Crystal record: Ba3GeO (Imma)

Ba3GeO was modelled from Ba3SiO (Imma; itself a constructed crystal) by replacing Si by Ge.

r2SCAN: meta-GGA DFT, gave the structure
HSE06: hybrid DFT, relaxed for itself
PBEsol: plane-wave DFT, relaxed for itself
HISS+SOC: hybrid DFT, relaxed for itself

Computing times, on virtual CPUs of a shared Intel Xeon server
Method | k-points | One run
r2SCAN | 5×5×5 | 2.5 min on 1 CPU
PBEsol | 5×5×5 | 85 s on 1 CPU
r2SCAN+rVV10 | 5×5×5 | 74 s on 1 CPU
HSE06 | 2×2×2 | 93 s on 1 CPU
HISS+SOC | 2×2×2 | 3.8 min on 2 CPUs
One run is the wall time to compute the 10-atom cell from scratch, at fixed geometry with those k-points, plus any analysis of its bands, orbitals and charges, which differs between methods. Semilocal runs correct the energies, forces and stresses of HSE06 and HISS+SOC for a coarse k-mesh, and a single run's time leaves them out.

HISS is a doubly range-separated hybrid on PBE, with exact exchange only at middle range. The HSE06 k-mesh is coarse, which can put its gap about 0.1 eV off.

The crystal is orthorhombic, Imma (No. 74), with a = 7.578 Å, b = 10.797 Å, c = 7.579 Å. Its sites are O 4a (0, 0, 0); Ge 4e (0, 1/4, 0.512); Ba 4e (0, 1/4, 0.079), 8g (1/4, 0.0412, 3/4).

Property | Method and value
Band gap (eV) | r2SCAN gives 0.23, HSE06 gives 0.31, PBEsol gives 0.00, HISS+SOC gives 0.35
Formation energy (eV/atom) | r2SCAN gives −1.514, HSE06 gives −1.384, PBEsol gives −1.392
Volume per atom (Å³) | r2SCAN gives 31.01, HSE06 gives 30.98, PBEsol gives 29.73, HISS+SOC gives 30.76
Bulk modulus (GPa) | PBEsol gives 42
Harmonic-mean electron mass (m_e) | HSE06 gives 0.172, HISS+SOC gives 0.170
Harmonic-mean hole mass (m_e) | HSE06 gives 0.17, HISS+SOC gives 0.16
Shear modulus (GPa) | PBEsol gives 18
Debye temperature from elasticity (K) | PBEsol gives 194
Highest TO phonon at Γ (cm⁻¹) | r2SCAN gives 305, PBEsol gives 305

The r2SCAN gap is so narrow that the bands may be crossed or inverted.

A sample of this composition has been made, with a cell that fits Pnma (He et al., 2023).

At 0 K, r2SCAN finds no imaginary vibration at the zone centre, though the machine-learned potential MACE-MPA-0 finds a vibration that is very soft or unstable.